Relaxed structures: FeAl2B2

In FeAl2B2, one Al atom in 16 was replaced by Ge or Cd. All runs used one cell of 40 atoms, in which the atoms and the lattice relaxed.

FeAl2B2 (P4/mbm), spin-polarized, relaxed in PBEsol:
{"group": "P4/mbm", "cell": {"a": 5.49, "c": 3.135}, "sites": [["Al", "4h", 0.1846, 0.3154, 0.5], ["B", "4g", 0.11, 0.61, 0], ["Fe", "2a", 0, 0, 0]]}

Ge substituting for Al in FeAl2B2 (P4/mbm), 1 in 16, spin-polarized, relaxed in PBEsol:
{"group": "Imm2", "cell": {"a": 7.748, "b": 12.61, "c": 7.77}, "sites": [["Al", "2a", 0, 0, 0.3139], ["Al", "2b", 0, 0.5, 0.3155], ["Al", "2b", 0, 0.5, 0.6849], ["Al", "4c", 0.1825, 0.5, 0.9973], ["Al", "4c", 0.1858, 0, 0.0056], ["Al", "4d", 0, 0.2507, 0.6842], ["Al", "4d", 0, 0.2519, 0.3137], ["Al", "8e", 0.1845, 0.25, 0.0004], ["B", "4d", 0, 0.1253, 0.111], ["B", "4d", 0, 0.1255, 0.8909], ["B", "4d", 0, 0.3744, 0.8895], ["B", "4d", 0, 0.3757, 0.1099], ["B", "8e", 0.1104, 0.3752, 0.5001], ["B", "8e", 0.1104, 0.126, 0.4971], ["Fe", "8e", 0.2474, 0.1214, 0.7495], ["Fe", "8e", 0.2499, 0.3742, 0.751], ["Ge", "2a", 0, 0, 0.6889]]}

Cd substituting for Al in FeAl2B2 (P4/mbm), 1 in 16, spin-polarized, relaxed in PBEsol:
{"group": "Imm2", "cell": {"a": 7.782, "b": 12.664, "c": 7.804}, "sites": [["Al", "2a", 0, 0, 0.3127], ["Al", "2b", 0, 0.5, 0.3138], ["Al", "2b", 0, 0.5, 0.6845], ["Al", "4c", 0.184, 0.5, 0.0013], ["Al", "4c", 0.1868, 0, 0.0024], ["Al", "4d", 0, 0.2502, 0.3129], ["Al", "4d", 0, 0.2524, 0.6846], ["Al", "8e", 0.1847, 0.2503, 0.0017], ["B", "4d", 0, 0.1242, 0.1102], ["B", "4d", 0, 0.1309, 0.8941], ["B", "4d", 0, 0.3745, 0.1104], ["B", "4d", 0, 0.3759, 0.8908], ["B", "8e", 0.1097, 0.375, 0.4984], ["B", "8e", 0.1103, 0.1285, 0.4934], ["Cd", "2a", 0, 0, 0.6891], ["Fe", "8e", 0.2478, 0.3667, 0.2519], ["Fe", "8e", 0.2491, 0.3758, 0.7513]]}

Cd substituting for Al in FeAl2B2 (P4/mbm), 1 in 16, spin-polarized, relaxed in HSE06 (doubtful):
{"group": "Imm2", "cell": {"a": 7.859, "b": 12.854, "c": 7.83}, "sites": [["Al", "2a", 0, 0, 0.8162], ["Al", "2b", 0, 0.5, 0.183], ["Al", "2b", 0, 0.5, 0.8153], ["Al", "4c", 0.1829, 0.5, 0.4988], ["Al", "4c", 0.1858, 0, 0.5032], ["Al", "4d", 0, 0.2504, 0.8146], ["Al", "4d", 0, 0.2512, 0.1838], ["Al", "8e", 0.1843, 0.25, 0.5011], ["B", "4d", 0, 0.1248, 0.6116], ["B", "4d", 0, 0.1304, 0.395], ["B", "4d", 0, 0.3748, 0.6097], ["B", "4d", 0, 0.3759, 0.3896], ["B", "8e", 0.1094, 0.3756, 0.9992], ["B", "8e", 0.1105, 0.1292, 0.9946], ["Cd", "2a", 0, 0, 0.1879], ["Fe", "8e", 0.2483, 0.3688, 0.7507], ["Fe", "8e", 0.2499, 0.3762, 0.2505]]}
